Relaxed structures: KNbO3

The amount of Eu in KNbO3 was varied, by putting it in place of one K atom in cells of 30 and 20 atoms. In each cell the atoms and the lattice relaxed.

Eu substituting for K in KNbO3 (P4mm), 16.7% Eu, spin-polarized, relaxed in PBEsol:
{"group": "C2/m", "cell": {"a": 11.286, "b": 7.973, "c": 8.919, "beta": 108.44}, "sites": [["Eu", "2b", 0, 0.5, 0], ["K", "2a", 0, 0, 0], ["K", "4i", 0.1657, 0, 0.6661], ["K", "4i", 0.1672, 0.5, 0.6657], ["Nb", "4e", 0.25, 0.25, 0], ["Nb", "8j", 0.0837, 0.2494, 0.3349], ["O", "4f", 0.25, 0.25, 0.5], ["O", "4h", 0, 0.2515, 0.5], ["O", "4i", 0.0819, 0.5, 0.3261], ["O", "4i", 0.0824, 0, 0.3311], ["O", "4i", 0.2474, 0.5, 0.0004], ["O", "8j", 0.0819, 0.2572, 0.8375], ["O", "8j", 0.1633, 0.2564, 0.1627]]}

Eu substituting for K in KNbO3 (P4mm), 16.7% Eu, spin-polarized, relaxed in r2SCAN:
{"group": "C2/m", "cell": {"a": 11.32, "b": 7.999, "c": 8.947, "beta": 108.44}, "sites": [["Eu", "2b", 0, 0.5, 0], ["K", "2a", 0, 0, 0], ["K", "4i", 0.1657, 0, 0.6664], ["K", "4i", 0.1673, 0.5, 0.6658], ["Nb", "4e", 0.25, 0.25, 0], ["Nb", "8j", 0.0838, 0.2493, 0.3351], ["O", "4f", 0.25, 0.25, 0.5], ["O", "4h", 0, 0.2515, 0.5], ["O", "4i", 0.082, 0.5, 0.3263], ["O", "4i", 0.0825, 0, 0.3316], ["O", "4i", 0.2471, 0.5, 0.0003], ["O", "8j", 0.082, 0.2562, 0.8371], ["O", "8j", 0.1636, 0.2556, 0.163]]}

Eu substituting for K in KNbO3 (P4mm), 16.7% Eu, spin-polarized, relaxed in HSE06:
{"group": "C2/m", "cell": {"a": 11.28, "b": 7.971, "c": 8.916, "beta": 108.42}, "sites": [["Eu", "2b", 0, 0.5, 0], ["K", "2a", 0, 0, 0], ["K", "4i", 0.1659, 0, 0.6665], ["K", "4i", 0.1672, 0.5, 0.666], ["Nb", "4e", 0.25, 0.25, 0], ["Nb", "8j", 0.0838, 0.2493, 0.335], ["O", "4f", 0.25, 0.25, 0.5], ["O", "4h", 0, 0.2513, 0.5], ["O", "4i", 0.0821, 0.5, 0.3271], ["O", "4i", 0.0826, 0, 0.332], ["O", "4i", 0.2472, 0.5, 0.0002], ["O", "8j", 0.0824, 0.2546, 0.8363], ["O", "8j", 0.1642, 0.2541, 0.1638]]}

Eu substituting for K in KNbO3 (P4mm), 25% Eu, spin-polarized, relaxed in PBEsol:
{"group": "Im-3m", "cell": {"a": 7.981}, "sites": [["Eu", "2a", 0, 0, 0], ["K", "6b", 0, 0, 0.5], ["Nb", "8c", 0.25, 0.25, 0.25], ["O", "24h", 0, 0.2454, 0.2454]]}

Eu substituting for K in KNbO3 (P4mm), 25% Eu, spin-polarized, relaxed in r2SCAN:
{"group": "Im-3m", "cell": {"a": 8.009}, "sites": [["Eu", "2a", 0, 0, 0], ["K", "6b", 0, 0, 0.5], ["Nb", "8c", 0.25, 0.25, 0.25], ["O", "24h", 0, 0.2457, 0.2457]]}
